Tetragonal LaPt2GeSb from first principles

LaPt2GeSb was derived from LaPd2GeSb (P4/nmm) by replacing Pd by Ag, then replacing Ag by Pt.

Method
r2SCAN: meta-GGA DFT (VASP), gave the structure
HSE06: hybrid DFT (VASP), at the r2SCAN geometry
PBEsol: plane-wave DFT (VASP), relaxed for itself
PET-OMat-S: machine-learned potential, relaxed for itself

Computing times, on virtual CPUs of a shared Intel Xeon server
Method | k-points | One run
r2SCAN (VASP) | 7×7×3 | not given
r2SCAN (GPAW) | 7×7×3 | 17 min on 8 CPUs
PBEsol (VASP) | 7×7×3 | not given
OFR2 (VASP) | 7×7×3 | not given
HSE06 (VASP) | 8×8×4 | not given
PET-OMat-S | n/a | under 1 s on 1 CPU
One run is the wall time to compute the 10-atom cell from scratch, at fixed geometry with those k-points, plus any analysis of its bands, orbitals and charges, which differs between methods. HSE06 (VASP) takes its exact exchange from every second k-point along each axis.

A machine-learned potential finds that this structure, once disturbed, distorts and gains at least 11 meV per atom. HSE06 tends to make a metal's bands too wide and its moments too large, so a GGA is often nearer to measurement. The density of states is a broadened average over interpolated bands, and can be 20% or more from the value at the Fermi level itself.

Properties
Method | Formation energy (eV/atom) | Volume per atom (Å³) | Density of states at E_F (states/eV per atom)
r2SCAN | −1.047 | 21.07 | 0.35
HSE06 | n/a | n/a | 0.27
PBEsol | −0.968 | 20.60 | 0.36
PET-OMat-S | −0.941 | 21.45 | n/a

It has no band gap in r2SCAN. It has none in HSE06 either.

Stability
At 0 K, PET-OMat-S finds it unstable, with imaginary vibration at the zone centre (down to 37i cm⁻¹).

Structure
The crystal is tetragonal (P4/nmm). Its primitive cell in fractional coordinates:
a, b, c = 4.534, 4.534, 10.249 Å; α, β, γ = 90°, 90°, 90°
Ge 0 0 0.5
Ge 0.5 0.5 0.5
Pt 0 0 0
Pt 0.5 0.5 0
Pt 0.5 0 0.6066
Pt 0 0.5 0.3934
Sb 0.5 0 0.8626
Sb 0 0.5 0.1374
La 0.5 0 0.2596
La 0 0.5 0.7404